Crystal record: Zr4V3N7 (R3m)

The starting structure is that of ZrN (Fm-3m), with 3/7 of the Zr replaced by V in one ordered arrangement.

Our DFT code relaxed the cell in r2SCAN, with our DFT code's soft PAW datasets, plane waves to 500 eV, Gaussian smearing of 0.1 eV. A copy was also relaxed with PBEsol (our DFT code), the machine-learned potential MACE-MPA-0 and the hybrid HSE06 (our DFT code).

Computing times, on virtual CPUs of a shared AMD EPYC server
Method | k-points | One run
r2SCAN (our DFT code) | 11×11×11 | 1.7 min on 2 CPUs
r2SCAN (VASP) | 11×11×11 | not given
PBEsol (our DFT code) | 11×11×11 | 68 s on 2 CPUs
r2SCAN (our DFT code, second run) | 11×11×11 | 88 s on 2 CPUs
HSE06 (our DFT code) | 10×10×10 | 3.5 min on 16 CPUs
MACE-MPA-0 | n/a | under 1 s on 1 CPU
PBEsol+DMFT (w2dynamics) | 12×12×12 | not given
One run is the wall time to compute the 14-atom cell from scratch, at fixed geometry with those k-points, plus any analysis of its bands, orbitals and charges, which differs between methods. DMFT's k-points and times are for primitive cells, which can have fewer atoms, and one run covers its bands and all the iterations of its loop.

Bulk Zr4V3N7 was computed without spin, since parallel spins gain little or nothing in it. At its relaxed geometry under PBEsol, an antiparallel start keeps its moments and ends about 5 meV per magnetic atom lower, which may be the k-mesh's error, so whether it is magnetic is left open. HSE06 tends to make a metal's bands too wide and its moments too large, so a GGA is often nearer to measurement. The density of states is a broadened average over interpolated bands, and can be 20% or more from the value at the Fermi level itself.

Property | r2SCAN | PBEsol | MACE-MPA-0 | HSE06
Formation energy (eV/atom) | −1.529 | −1.525 | −1.376 | −1.431
Bulk modulus (GPa) | n/a | n/a | 234 | n/a
Density of states within 0.4 eV of E_F (states/eV per atom) | 0.54 | 0.60 | n/a | 0.35

The hybrid HISS in our DFT code has no result, as its electronic state failed the program's own checks.

At 0 K, MACE-MPA-0 finds it unstable, with imaginary vibration in a supercell of 56 atoms (down to 82i cm⁻¹).

The crystal is trigonal (R3m). Its primitive cell in extended XYZ format, in Å:
14
Lattice="3.1499 0 0 -1.5749 -2.7279 0 0 1.8186 -17.3244" pbc="T T T"
N 0 0 -0.332
N 1.575 -0.909 -2.558
N 0 -1.819 -4.79
N 0 0 -7.36
N 1.575 -0.909 -9.643
N 1.575 0.909 -12.263
N 0 0 -15.038
V 0 -1.819 -1.602
V 0 0 -3.499
V 0 -1.819 -8.494
Zr 1.575 -0.909 -6.094
Zr 0 0 -10.928
Zr 1.575 -0.909 -13.663
Zr 1.575 0.909 -16.344